Relaxed structures: TaW2CN2

In TaW2CN2, every W atom was replaced by V, Cr or Mo. Each began in the structure of TaW2CN2, and the atoms and the lattice relaxed within its symmetry.

TaW2CN2 (Amm2), relaxed in r2SCAN (VASP):
{"group": "Amm2", "cell": {"a": 2.841, "b": 8.739, "c": 5.048}, "sites": [["C", "2a", 0, 0, 0.0042], ["N", "4d", 0, 0.1679, 0.499], ["Ta", "2b", 0.5, 0, 0.6665], ["W", "4e", 0.5, 0.1659, 0.1656]]}

TaCr2CN2 (Amm2), spin-polarized, relaxed in r2SCAN (VASP):
{"group": "Amm2", "cell": {"a": 2.7, "b": 8.381, "c": 4.837}, "sites": [["C", "2a", 0, 0, 0.9832], ["Cr", "4e", 0.5, 0.1667, 0.834], ["N", "4d", 0, 0.1738, 0.5059], ["Ta", "2b", 0.5, 0, 0.337]]}

TaMo2CN2 (Amm2), relaxed in r2SCAN (VASP):
{"group": "Amm2", "cell": {"a": 2.83, "b": 8.748, "c": 5.058}, "sites": [["C", "2a", 0, 0, 0.0022], ["Mo", "4e", 0.5, 0.1665, 0.1659], ["N", "4d", 0, 0.1664, 0.5002], ["Ta", "2b", 0.5, 0, 0.6655]]}

TaV2CN2 (Amm2), held on the lattice of TaW2CN2, relaxed in PBE (VASP):
{"group": "Amm2", "cell": {"a": 2.858, "b": 8.783, "c": 5.076}, "sites": [["C", "2a", 0, 0, 0.0083], ["N", "4d", 0, 0.1691, 0.4979], ["Ta", "2b", 0.5, 0, 0.6643], ["V", "4e", 0.5, 0.166, 0.1658]]}

TaV2CN2 (Amm2), held on the lattice of TaW2CN2, relaxed in r2SCAN (VASP):
{"group": "Amm2", "cell": {"a": 2.841, "b": 8.739, "c": 5.048}, "sites": [["C", "2a", 0, 0, 0.0079], ["N", "4d", 0, 0.1689, 0.4982], ["Ta", "2b", 0.5, 0, 0.6637], ["V", "4e", 0.5, 0.1659, 0.1661]]}
